Relaxed structures: Al2MnWO8

In Al2MnWO8, one Al atom in 4 was replaced by Mg, Ga or Cd. All runs used one cell of 24 atoms, in which the atoms and the lattice relaxed.

Mg substituting for Al in Al2MnWO8 (Cmmm), 1 in 4, spin-polarized, relaxed in r2SCAN:
24
Lattice="6.2294 0 0 0 -6.4985 0 -3.1147 3.2493 -5.8027" pbc="T T T"
O -1.883 0 -5.775
O 1.883 0 -5.775
O 0 -1.242 -4.355
Al 3.115 0 -4.393
O 0 1.242 -4.355
Mg 0 -3.249 -4.347
O 3.115 -1.985 -4.337
O 3.115 1.985 -4.337
W 0 0 -2.971
W 3.115 -3.249 -2.937
O 1.919 0 -2.918
O 4.31 0 -2.918
O -1.253 -3.249 -2.739
O 1.253 -3.249 -2.739
O 0 -5.243 -1.477
O 0 -1.255 -1.477
Al 3.115 0 -1.457
O 3.115 -4.541 -1.42
Al 0 -3.249 -1.358
O 3.115 -1.958 -1.42
Mn 0 0 -0.085
O 1.803 0 -0.102
O 4.427 0 -0.102
Mn 3.115 -3.249 -0.036

Mg substituting for Al in Al2MnWO8 (Cmmm), 1 in 4, spin-polarized, relaxed in PBEsol:
24
Lattice="6.2245 0 0 0 -6.5191 0 -3.1123 3.2596 -5.7805" pbc="T T T"
O -1.873 0 -5.752
O 1.873 0 -5.752
Al 3.112 0 -4.367
Mg 0 -3.26 -4.339
O 3.112 -1.984 -4.321
O 0 -1.246 -4.345
O 0 1.246 -4.345
O 3.112 1.984 -4.321
W 0 0 -2.965
W 3.112 -3.26 -2.939
O 1.919 0 -2.899
O 4.306 0 -2.899
O -1.251 -3.26 -2.73
O 1.251 -3.26 -2.73
O 0 -5.258 -1.469
O 0 -1.261 -1.469
O 3.112 -4.546 -1.405
Al 0 -3.26 -1.357
O 3.112 -1.973 -1.405
Al 3.112 0 -1.435
Mn 0 0 -0.097
O 1.785 0 -0.098
O 4.44 0 -0.098
Mn 3.112 -3.26 -0.049

Mg substituting for Al in Al2MnWO8 (Cmmm), 1 in 4, spin-polarized, relaxed in r2SCAN+rVV10:
24
Lattice="6.2177 0 0 0 -6.4705 0 -3.1088 3.2352 -5.7931" pbc="T T T"
O -1.877 0 -5.766
O 1.877 0 -5.766
O 0 -1.24 -4.351
Al 3.109 0 -4.386
O 0 1.24 -4.351
Mg 0 -3.235 -4.34
O 3.109 -1.973 -4.334
O 3.109 1.973 -4.334
W 0 0 -2.963
W 3.109 -3.235 -2.929
O 1.915 0 -2.913
O 4.302 0 -2.913
O -1.25 -3.235 -2.736
O 1.25 -3.235 -2.736
O 0 -5.215 -1.473
O 0 -1.255 -1.473
Al 3.109 0 -1.453
O 3.109 -4.526 -1.42
Al 0 -3.235 -1.356
O 3.109 -1.945 -1.42
Mn 0 0 -0.08
O 1.799 0 -0.099
O 4.419 0 -0.099
Mn 3.109 -3.235 -0.033

Ga substituting for Al in Al2MnWO8 (Cmmm), 1 in 4, spin-polarized, relaxed in r2SCAN:
24
Lattice="6.238 0 0 0 -6.5127 0 -3.119 3.2563 -5.7555" pbc="T T T"
Mn 3.119 -3.256 -5.751
O -1.883 0 -5.747
Mn 0 0 -5.749
O 1.883 0 -5.747
Ga 0 -3.256 -4.368
Al 3.119 0 -4.363
O 3.119 -1.999 -4.307
O 0 -1.238 -4.313
O 0 1.238 -4.313
O 3.119 1.999 -4.307
W 3.119 -3.256 -2.86
W 0 0 -2.854
O 1.921 0 -2.889
O 4.317 0 -2.889
O -1.21 -3.256 -2.821
O 1.21 -3.256 -2.821
O 0 -5.234 -1.461
O 3.119 -4.537 -1.456
O 3.119 -1.976 -1.456
O 0 -1.279 -1.461
Al 0 -3.256 -1.368
Al 3.119 0 -1.418
O 1.861 0 -0.052
O 4.377 0 -0.052

Ga substituting for Al in Al2MnWO8 (Cmmm), 1 in 4, spin-polarized, relaxed in PBEsol:
24
Lattice="6.246 0 0 0 -6.53 0 -3.123 3.265 -5.7347" pbc="T T T"
Mn 3.123 -3.265 -5.73
O -1.879 0 -5.726
Mn 0 0 -5.73
O 1.879 0 -5.726
Ga 0 -3.265 -4.351
O 3.123 -2.005 -4.296
O 0 -1.237 -4.302
Al 3.123 0 -4.346
O 0 1.237 -4.302
O 3.123 2.005 -4.296
O 1.924 0 -2.878
O 4.322 0 -2.878
O -1.211 -3.265 -2.811
O 1.211 -3.265 -2.811
W 3.123 -3.265 -2.848
W 0 0 -2.841
O 0 -5.245 -1.451
O 0 -1.285 -1.451
O 3.123 -4.55 -1.447
Al 0 -3.265 -1.363
O 3.123 -1.98 -1.447
Al 3.123 0 -1.415
O 1.857 0 -0.053
O 4.389 0 -0.053

Ga substituting for Al in Al2MnWO8 (Cmmm), 1 in 4, spin-polarized, relaxed in r2SCAN+rVV10:
24
Lattice="6.2262 0 0 0 -6.4841 0 -3.1131 3.2421 -5.7494" pbc="T T T"
Mn 3.113 -3.242 -5.747
O -1.877 0 -5.741
Mn 0 0 -5.745
O 1.877 0 -5.741
Ga 0 -3.242 -4.364
Al 3.113 0 -4.36
O 3.113 -1.985 -4.303
O 0 -1.237 -4.309
O 0 1.237 -4.309
O 3.113 1.985 -4.303
W 3.113 -3.242 -2.859
W 0 0 -2.852
O 1.917 0 -2.885
O 4.309 0 -2.885
O -1.208 -3.242 -2.818
O 1.208 -3.242 -2.818
O 0 -5.207 -1.457
O 3.113 -4.52 -1.452
O 3.113 -1.964 -1.452
O 0 -1.277 -1.457
Al 0 -3.242 -1.366
Al 3.113 0 -1.416
O 1.856 0 -0.052
O 4.37 0 -0.052

Cd substituting for Al in Al2MnWO8 (Cmmm), 1 in 4, spin-polarized, relaxed in r2SCAN:
24
Lattice="6.2719 0 0 0 -6.6546 0 -3.1359 3.3273 -5.8534" pbc="T T T"
Mn 3.136 -3.327 -5.821
O -1.902 0 -5.81
Mn 0 0 -5.801
O 1.902 0 -5.81
Cd 0 -3.327 -4.428
O 3.136 -2.108 -4.396
O 0 -1.17 -4.402
Al 3.136 0 -4.433
O 0 1.17 -4.402
O 3.136 2.108 -4.396
O 1.936 0 -2.981
O 4.336 0 -2.981
W 0 0 -2.862
W 3.136 -3.327 -2.827
O -1.271 -3.327 -2.68
O 1.271 -3.327 -2.68
O 0 -5.338 -1.535
O 3.136 -4.67 -1.49
O 3.136 -1.985 -1.49
O 0 -1.317 -1.535
Al 3.136 0 -1.534
Al 0 -3.327 -1.332
O 1.781 0 -0.235
O 4.491 0 -0.235

Cd substituting for Al in Al2MnWO8 (Cmmm), 1 in 4, spin-polarized, relaxed in PBEsol:
24
Lattice="6.273 0 0 0 -6.6541 0 -3.1365 3.3271 -5.8363" pbc="T T T"
Mn 3.136 -3.327 -5.785
O -1.895 0 -5.795
Mn 0 0 -5.781
O 1.895 0 -5.795
Cd 0 -3.327 -4.421
O 3.136 -2.113 -4.39
O 0 -1.169 -4.397
Al 3.136 0 -4.42
O 0 1.169 -4.397
O 3.136 2.113 -4.39
O 1.936 0 -2.974
O 4.337 0 -2.974
W 3.136 -3.327 -2.8
W 0 0 -2.839
O -1.272 -3.327 -2.679
O 1.272 -3.327 -2.679
O 0 -5.325 -1.536
O 3.136 -4.679 -1.478
O 3.136 -1.975 -1.478
O 0 -1.33 -1.536
Al 3.136 0 -1.525
Al 0 -3.327 -1.334
O 1.756 0 -0.234
O 4.517 0 -0.234

Cd substituting for Al in Al2MnWO8 (Cmmm), 1 in 4, spin-polarized, relaxed in r2SCAN+rVV10:
24
Lattice="6.2595 0 0 0 -6.6191 0 -3.1298 3.3095 -5.8446" pbc="T T T"
Mn 3.13 -3.31 -5.815
O -1.895 0 -5.802
Mn 0 0 -5.799
O 1.895 0 -5.802
Cd 0 -3.31 -4.422
O 3.13 -2.088 -4.389
O 0 -1.168 -4.396
Al 3.13 0 -4.427
O 0 1.168 -4.396
O 3.13 2.088 -4.389
O 1.931 0 -2.975
O 4.328 0 -2.975
W 0 0 -2.86
W 3.13 -3.31 -2.829
O -1.268 -3.31 -2.678
O 1.268 -3.31 -2.678
O 0 -5.306 -1.526
O 3.13 -4.647 -1.485
O 3.13 -1.973 -1.485
O 0 -1.313 -1.526
Al 3.13 0 -1.53
Al 0 -3.31 -1.329
O 1.777 0 -0.233
O 4.482 0 -0.233
